Relaxed structures: LiNbF6

In LiNbF6, every F atom was replaced by H or Cl. Each began in the structure of LiNbF6, and the atoms and the lattice relaxed within its symmetry.

LiNbF6 (R-3), relaxed in vdW-DF-cx (SIESTA) (doubtful: it relaxed to a cell whose proportions differ from the given one's by over 8%):
{"group": "R-3", "cell": {"a": 5.103, "c": 13.966}, "sites": [["F", "18f", 0.0123, 0.3776, 0.7462], ["Li", "3b", 0, 0, 0.5], ["Nb", "3a", 0, 0, 0]]}

LiNbCl6 (R-3), relaxed in vdW-DF-cx (SIESTA):
{"group": "R-3", "cell": {"a": 6.117, "c": 16.826}, "sites": [["Cl", "18f", 0.0106, 0.6881, 0.9195], ["Li", "3b", 0, 0, 0.5], ["Nb", "3a", 0, 0, 0]]}
